Al2PCl (P3m1)

Al2PCl was built from Ga2PCl (P3m1; itself made from GaSe by substitution) by replacing Ga by Al.

VASP relaxed the cell in rev-vdW-DF2, with PBE PAW potentials (Al, P, Cl), a 450 eV cutoff, Gaussian smearing of 0.1 eV. That geometry also served for the hybrid HSE06 (VASP) and revTPSS (VASP).

Computing times, on virtual CPUs of a shared server
Method | k-points | One run
rev-vdW-DF2 (VASP) | 9×9×1 | 2 min on 8 CPUs
revTPSS (VASP) | 9×9×1 | 25 min on 1 CPU
HSE06 (VASP) | 5×5×1 | 10 min on 4 CPUs
One run is the wall time to compute the 16-atom cell from scratch, at fixed geometry with those k-points, plus any analysis of its bands, orbitals and charges, which differs between methods.

An atom moved by 1.0 Å as the cell relaxed, so its bonds may not be those that it was built with. A machine-learned potential finds that this structure, once disturbed, distorts and gains at least 223 meV per atom. The HSE06 k-mesh misses a band edge, which was reached by a step of 0.31 eV along the rev-vdW-DF2 bands. The formation energy's elemental references include orthorhombic P.

The crystal is trigonal (P3m1). Its primitive cell in extended XYZ format, in Å:
16
Lattice="3.8599 0 0 -1.93 3.3428 0 0 0 34.7425" pbc="T T T"
P 0 0 11.409
P 0 0 7.394
P 0 2.229 18.684
P 0 2.229 14.683
Cl 0 0 21.925
Cl 1.93 1.114 31.926
Cl 1.93 1.114 4.219
Cl 0 0 28.963
Al 0 2.229 7.751
Al 0 0 18.37
Al 1.93 1.114 23.437
Al 0 0 2.713
Al 0 2.229 12.122
Al 1.93 1.114 27.456
Al 0 0 33.438
Al 0 0 13.971

Property | rev-vdW-DF2 | HSE06 | revTPSS
Band gap (eV) | 0.63 | 1.21 | 0.49
Formation energy (eV/atom) | −0.357 | n/a | n/a
Volume per atom (Å³) | 28.02 | n/a | n/a
Harmonic-mean electron mass (m_e) | 0.364 | n/a | 0.363
Harmonic-mean hole mass (m_e) | 1.35 | n/a | 1.48

In rev-vdW-DF2 the gap is indirect; the valence edge is mainly P p and Al s; the conduction edge is mainly Al s, Al p and P s.